Relaxed structures: Sr4IrO6

In Sr4IrO6, one Ir atom in 4 was replaced by Nb or Rh. All runs used one cell of 44 atoms, in which the atoms and the lattice relaxed.

Sr4IrO6 (R-3c), spin-polarized, relaxed in r2SCAN+D3(BJ)-ATM:
{"group": "R-3c", "cell": {"a": 9.719, "c": 11.819}, "sites": [["Ir", "6b", 0, 0, 0], ["O", "36f", 0.0268, 0.1851, 0.9007], ["Sr", "6a", 0, 0, 0.25], ["Sr", "18e", 0, 0.3657, 0.75]]}

Nb substituting for Ir in Sr4IrO6 (R-3c), 1 in 4, spin-polarized, relaxed in r2SCAN:
{"group": "R-3", "cell": {"a": 9.772, "c": 23.822}, "sites": [["Ir", "3b", 0, 0, 0.5], ["Ir", "6c", 0, 0, 0.2507], ["Nb", "3a", 0, 0, 0], ["O", "18f", 0.023, 0.8376, 0.3008], ["O", "18f", 0.0254, 0.839, 0.7997], ["O", "18f", 0.0284, 0.1849, 0.5494], ["O", "18f", 0.0294, 0.1796, 0.0493], ["Sr", "6c", 0, 0, 0.1289], ["Sr", "6c", 0, 0, 0.3752], ["Sr", "18f", 0.0014, 0.6344, 0.8747], ["Sr", "18f", 0.0088, 0.6406, 0.3755]]}

Nb substituting for Ir in Sr4IrO6 (R-3c), 1 in 4, spin-polarized, relaxed in PBEsol:
{"group": "R-3", "cell": {"a": 9.696, "c": 23.648}, "sites": [["Ir", "3b", 0, 0, 0.5], ["Ir", "6c", 0, 0, 0.2506], ["Nb", "3a", 0, 0, 0], ["O", "18f", 0.023, 0.8376, 0.3006], ["O", "18f", 0.0257, 0.8392, 0.7996], ["O", "18f", 0.0276, 0.1856, 0.5498], ["O", "18f", 0.0286, 0.1803, 0.0495], ["Sr", "6c", 0, 0, 0.1289], ["Sr", "6c", 0, 0, 0.3753], ["Sr", "18f", 0.0001, 0.634, 0.8747], ["Sr", "18f", 0.0083, 0.6411, 0.3756]]}

Nb substituting for Ir in Sr4IrO6 (R-3c), 1 in 4, spin-polarized, relaxed in r2SCAN+D3(BJ)-ATM:
{"group": "R-3", "cell": {"a": 9.738, "c": 23.766}, "sites": [["Ir", "3b", 0, 0, 0.5], ["Ir", "6c", 0, 0, 0.2507], ["Nb", "3a", 0, 0, 0], ["O", "18f", 0.023, 0.8372, 0.3009], ["O", "18f", 0.0255, 0.8387, 0.7998], ["O", "18f", 0.0285, 0.1853, 0.5495], ["O", "18f", 0.0292, 0.18, 0.0493], ["Sr", "6c", 0, 0, 0.1289], ["Sr", "6c", 0, 0, 0.3752], ["Sr", "18f", 0.0014, 0.6345, 0.8747], ["Sr", "18f", 0.0087, 0.6406, 0.3755]]}

Rh substituting for Ir in Sr4IrO6 (R-3c), 1 in 4, spin-polarized, relaxed in r2SCAN:
{"group": "R-3", "cell": {"a": 9.753, "c": 23.689}, "sites": [["Ir", "3b", 0, 0, 0.5], ["Ir", "6c", 0, 0, 0.25], ["O", "18f", 0.0237, 0.183, 0.5493], ["O", "18f", 0.0262, 0.1877, 0.0511], ["O", "18f", 0.0286, 0.8445, 0.7988], ["O", "18f", 0.0293, 0.8454, 0.299], ["Rh", "3a", 0, 0, 0], ["Sr", "6c", 0, 0, 0.1239], ["Sr", "6c", 0, 0, 0.375], ["Sr", "18f", 0.0013, 0.3658, 0.1244], ["Sr", "18f", 0.0066, 0.3709, 0.6254]]}

Rh substituting for Ir in Sr4IrO6 (R-3c), 1 in 4, spin-polarized, relaxed in PBEsol:
{"group": "R-3", "cell": {"a": 9.667, "c": 23.545}, "sites": [["Ir", "3b", 0, 0, 0.5], ["Ir", "6c", 0, 0, 0.2499], ["O", "18f", 0.0241, 0.1834, 0.5495], ["O", "18f", 0.026, 0.187, 0.0507], ["O", "18f", 0.0274, 0.8428, 0.7993], ["O", "18f", 0.0279, 0.8435, 0.2993], ["Rh", "3a", 0, 0, 0], ["Sr", "6c", 0, 0, 0.1239], ["Sr", "6c", 0, 0, 0.3748], ["Sr", "18f", 0.0005, 0.3651, 0.1245], ["Sr", "18f", 0.0051, 0.3696, 0.6254]]}

Rh substituting for Ir in Sr4IrO6 (R-3c), 1 in 4, spin-polarized, relaxed in r2SCAN+D3(BJ)-ATM:
{"group": "R-3", "cell": {"a": 9.719, "c": 23.632}, "sites": [["Ir", "3b", 0, 0, 0.5], ["Ir", "6c", 0, 0, 0.25], ["O", "18f", 0.0237, 0.1835, 0.5494], ["O", "18f", 0.0262, 0.188, 0.0511], ["O", "18f", 0.0286, 0.844, 0.7988], ["O", "18f", 0.0293, 0.8451, 0.2991], ["Rh", "3a", 0, 0, 0], ["Sr", "6c", 0, 0, 0.1239], ["Sr", "6c", 0, 0, 0.375], ["Sr", "18f", 0.0013, 0.3657, 0.1245], ["Sr", "18f", 0.0065, 0.3708, 0.6254]]}
